Relaxed structures: YGa6AlN8

In YGa6AlN8, every Y atom was replaced by Sc, In or La. Each began in the structure of YGa6AlN8, and the atoms and the lattice relaxed within its symmetry.

YGa6AlN8 (P-42m), relaxed in PBEsol (our DFT code):
{"group": "P-42m", "cell": {"a": 4.574, "c": 9.147}, "sites": [["Al", "1a", 0, 0, 0], ["Ga", "1b", 0.5, 0.5, 0.5], ["Ga", "1d", 0.5, 0.5, 0], ["Ga", "4m", 0, 0.5, 0.2378], ["N", "4n", 0.2423, 0.2423, 0.8839], ["N", "4n", 0.2715, 0.2715, 0.3584], ["Y", "1c", 0, 0, 0.5]]}

YGa6AlN8 (P-42m), relaxed in r2SCAN+SOC (our DFT code):
{"group": "P-42m", "cell": {"a": 4.577, "c": 9.149}, "sites": [["Al", "1a", 0, 0, 0], ["Ga", "1b", 0.5, 0.5, 0.5], ["Ga", "1d", 0.5, 0.5, 0], ["Ga", "4m", 0, 0.5, 0.2373], ["N", "4n", 0.2418, 0.2418, 0.8843], ["N", "4n", 0.2722, 0.2722, 0.3579], ["Y", "1c", 0, 0, 0.5]]}

YGa6AlN8 (P-42m), relaxed in WC (SIESTA):
{"group": "P-42m", "cell": {"a": 4.595, "c": 9.192}, "sites": [["Al", "1a", 0, 0, 0], ["Ga", "1b", 0.5, 0.5, 0.5], ["Ga", "1d", 0.5, 0.5, 0], ["Ga", "4m", 0, 0.5, 0.2375], ["N", "4n", 0.2419, 0.2419, 0.8843], ["N", "4n", 0.2707, 0.2707, 0.3587], ["Y", "1c", 0, 0, 0.5]]}

ScGa6AlN8 (P-42m), relaxed in PBEsol (our DFT code):
{"group": "P-42m", "cell": {"a": 4.524, "c": 9.063}, "sites": [["Al", "1a", 0, 0, 0], ["Ga", "1b", 0.5, 0.5, 0.5], ["Ga", "1d", 0.5, 0.5, 0], ["Ga", "4m", 0, 0.5, 0.2431], ["N", "4n", 0.2435, 0.2435, 0.8812], ["N", "4n", 0.2601, 0.2601, 0.3667], ["Sc", "1c", 0, 0, 0.5]]}

ScGa6AlN8 (P-42m), relaxed in r2SCAN+SOC (our DFT code):
{"group": "P-42m", "cell": {"a": 4.526, "c": 9.065}, "sites": [["Al", "1a", 0, 0, 0], ["Ga", "1b", 0.5, 0.5, 0.5], ["Ga", "1d", 0.5, 0.5, 0], ["Ga", "4m", 0, 0.5, 0.2427], ["N", "4n", 0.2431, 0.2431, 0.8815], ["N", "4n", 0.2608, 0.2608, 0.3662], ["Sc", "1c", 0, 0, 0.5]]}

InGa6AlN8 (P-42m), relaxed in r2SCAN (our DFT code):
{"group": "P-42m", "cell": {"a": 4.546, "c": 9.074}, "sites": [["Al", "1a", 0, 0, 0], ["Ga", "1b", 0.5, 0.5, 0.5], ["Ga", "1d", 0.5, 0.5, 0], ["Ga", "4m", 0, 0.5, 0.2411], ["In", "1c", 0, 0, 0.5], ["N", "4n", 0.2428, 0.2428, 0.8821], ["N", "4n", 0.2667, 0.2667, 0.363]]}

InGa6AlN8 (P-42m), relaxed in r2SCAN+SOC (our DFT code):
{"group": "P-42m", "cell": {"a": 4.545, "c": 9.074}, "sites": [["Al", "1a", 0, 0, 0], ["Ga", "1b", 0.5, 0.5, 0.5], ["Ga", "1d", 0.5, 0.5, 0], ["Ga", "4m", 0, 0.5, 0.2411], ["In", "1c", 0, 0, 0.5], ["N", "4n", 0.2428, 0.2428, 0.8821], ["N", "4n", 0.2667, 0.2667, 0.363]]}

LaGa6AlN8 (P-42m), relaxed in PBEsol (our DFT code):
{"group": "P-42m", "cell": {"a": 4.62, "c": 9.201}, "sites": [["Al", "1a", 0, 0, 0], ["Ga", "1b", 0.5, 0.5, 0.5], ["Ga", "1d", 0.5, 0.5, 0], ["Ga", "4m", 0, 0.5, 0.2333], ["La", "1c", 0, 0, 0.5], ["N", "4n", 0.2412, 0.2412, 0.8862], ["N", "4n", 0.281, 0.281, 0.3513]]}

LaGa6AlN8 (P-42m), relaxed in r2SCAN+SOC (our DFT code):
{"group": "P-42m", "cell": {"a": 4.626, "c": 9.202}, "sites": [["Al", "1a", 0, 0, 0], ["Ga", "1b", 0.5, 0.5, 0.5], ["Ga", "1d", 0.5, 0.5, 0], ["Ga", "4m", 0, 0.5, 0.2328], ["La", "1c", 0, 0, 0.5], ["N", "4n", 0.2407, 0.2407, 0.8865], ["N", "4n", 0.2818, 0.2818, 0.3507]]}

LaGa6AlN8 (P-42m), relaxed in WC (SIESTA):
{"group": "P-42m", "cell": {"a": 4.646, "c": 9.242}, "sites": [["Al", "1a", 0, 0, 0], ["Ga", "1b", 0.5, 0.5, 0.5], ["Ga", "1d", 0.5, 0.5, 0], ["Ga", "4m", 0, 0.5, 0.2327], ["La", "1c", 0, 0, 0.5], ["N", "4n", 0.2408, 0.2408, 0.8867], ["N", "4n", 0.281, 0.281, 0.351]]}
